Orthorhombic YSc2AlN4 from first principles

YSc2AlN4 was derived from YSc3N4 (Pmmm; itself made from ScN by substitution) by replacing 33.3% of the Sc by Al in an ordered pattern.

How was it computed?
VASP relaxed the cell in r2SCAN, with PBE PAW potentials (N, Al, Sc_sv, Y_sv), a 520 eV cutoff, Gaussian smearing of 0.02 eV. That geometry also served for the hybrid HSEsol (VASP). A copy was also relaxed with PBEsol (Quantum ESPRESSO).

Computing times, on virtual CPUs of a shared server
Method | k-points | One run
r2SCAN (VASP) | 8×6×4 | not given
PBEsol (Quantum ESPRESSO) | 8×6×4 | 1.8 min on 2 CPUs
r2SCAN+rVV10 (VASP) | 8×6×4 | not given
HSEsol (VASP) | 5×3×2 | not given
One run is the wall time to compute the 8-atom cell from scratch, at fixed geometry with those k-points, plus any analysis of its bands, orbitals and charges, which differs between methods.

A machine-learned potential finds that this structure, once disturbed, distorts and gains at least 10 meV per atom.

Where are the atoms?
The crystal is orthorhombic (Pmm2). Its primitive cell in fractional coordinates:
a, b, c = 3.186, 4.575, 6.391 Å; α, β, γ = 90°, 90°, 90°
N 0 0.5 0.263
N 0 0.5 0.7348
N 0.5 0 0.9851
N 0.5 0 0.517
Al 0 0 0.7434
Sc 0 0 0.2598
Sc 0.5 0.5 0.504
Y 0.5 0.5 0.9928

What does the calculation predict?
Property | Method and value
Band gap (eV) | r2SCAN gives 0.75, HSEsol gives 1.32, PBEsol gives 0.25
Formation energy (eV/atom) | r2SCAN gives −1.778, PBEsol gives −1.678
Volume per atom (Å³) | r2SCAN gives 11.65, PBEsol gives 11.42
Harmonic-mean hole mass (m_e) | r2SCAN gives 0.35

In r2SCAN the gap is direct; the valence edge is mainly N p; the conduction edge is mainly Sc d and Y d. r2SCAN in the program GPAW has no result, as it didn't converge within the allowed steps.

What is known of its stability?
At 0 K, PBEsol finds it unstable, with imaginary vibration at the zone centre (down to 204i cm⁻¹).